Monoclinic Co2Ni2SiGe from first principles

The starting structure is that of Ni2Si (Pnma), with 1/2 of the Si replaced by Ge and 1/2 of the Ni replaced by Co in one ordered arrangement.

PBEsol: plane-wave DFT (VASP), gave the structure
PET-OMat-S: machine-learned potential, relaxed for itself

Computing times, on virtual CPUs of a shared server
Method | k-points | One run
PBEsol (VASP) | 6×8×4 | 2.5 min on 4 CPUs
SCAN (VASP) | 6×8×4 | 7.2 min on 6 CPUs
PET-OMat-S | n/a | under 1 s on 1 CPU
One run is the wall time to compute the 12-atom cell from scratch, at fixed geometry with those k-points, plus any analysis of its bands, orbitals and charges, which differs between methods.

The density of states is a broadened average over interpolated bands, and can be 20% or more from the value at the Fermi level itself. The properties listed below are for a state with no moment on Co or Ni. The k-mesh alone can make changes of about 3% in the density of states, so its trend here is hardly resolved.

Method | Formation energy (eV/atom) | Volume per atom (Å³) | Bulk modulus (GPa) | Density of states within 0.4 eV of E_F (states/eV per atom)
PBEsol | −0.439 | 10.84 | n/a | 0.75
PET-OMat-S | −0.363 | 11.25 | 191 | n/a

It has no band gap in PBEsol, and the states at the Fermi level are mainly Co d and Ni d.

At 0 K, PET-OMat-S finds no imaginary vibration in a supercell of 48 atoms.

The crystal is monoclinic (Pm). Its primitive cell in extended XYZ format, in Å:
12
Lattice="-0.0209 0 -4.9449 0 -3.7089 0 -7.0957 0 0" pbc="T T T"
Si -2.741 -1.854 -3.497
Si -0.773 -1.854 -1.013
Co -2.036 0 -2.279
Co -1.56 0 -4.755
Co -6.694 0 -1.607
Co -0.515 -1.854 -3.281
Ni -5.066 -1.854 -2.712
Ni -5.575 -1.854 -0.234
Ni -3.982 0 -4.068
Ni -3.043 -1.854 -0.828
Ge -4.323 0 -1.456
Ge -6.391 0 -3.939